Computed properties of Ru7Sn3 (C2/m)

Ru7Sn3 was built from Co7Ga3 (C2/m) by replacing Co by Ru, then replacing Ga by Sn.

We optimised the atoms and lattice with plane-wave r2SCAN, keeping the symmetry. For comparison we relaxed it with the hybrid HSE06, PBEsol and the machine-learned potential PET-OMAD-S.

Computing times, on virtual CPUs of a shared AMD EPYC server
Method | k-points | One run
r2SCAN | 7×7×6 | 1.9 min on 1 CPU
PBEsol | 7×7×6 | 74 s on 1 CPU
r2SCAN+SOC | 7×7×6 | 2.8 min on 4 CPUs
HSE06 | 7×7×6 | 2.5 min on 8 CPUs
HSE12s | 7×7×6 | 2 min on 8 CPUs
PET-OMAD-S | n/a | under 1 s on 1 CPU
One run is the wall time to compute the 10-atom cell from scratch, at fixed geometry with those k-points, plus any analysis of its bands, orbitals and charges, which differs between methods.

A machine-learned potential finds that this structure, once disturbed, distorts and gains at least 26 meV per atom. HSE06 tends to make a metal's bands too wide and its moments too large, so a GGA is often nearer to measurement. The density of states is a broadened average over interpolated bands, and can be 20% or more from the value at the Fermi level itself.

{"space_group": "C2/m (No. 12)", "abc_angstrom": [12.991, 4.506, 5.443], "angles": [90, 103.96, 90], "sites": [["Ru", "2a", 0, 0, 0], ["Ru", "4i", 0.1988, 0, 0.7968], ["Ru", "4i", 0.3979, 0, 0.5821], ["Ru", "4i", 0.4151, 0, 0.0788], ["Sn", "2c", 0, 0, 0.5], ["Sn", "4i", 0.2013, 0, 0.2794]]}

Property | r2SCAN | HSE06 | PBEsol | PET-OMAD-S
Formation energy (eV/atom) | 0.186 | 0.085 | 0.171 | 0.172
Volume per atom (Å³) | 15.46 | 15.20 | 15.26 | 15.19
Density of states at E_F (states/eV per atom) | 1.06 | 0.43 | 1.12 | n/a
Highest phonon at Γ (cm⁻¹) | n/a | n/a | 247 | 231

It has no band gap in r2SCAN, and the states at the Fermi level are mainly Ru d. It has none in HSE06 or HSE12s either.

At 0 K, PBEsol finds it unstable against strain. In r2SCAN it is unstable against its elements.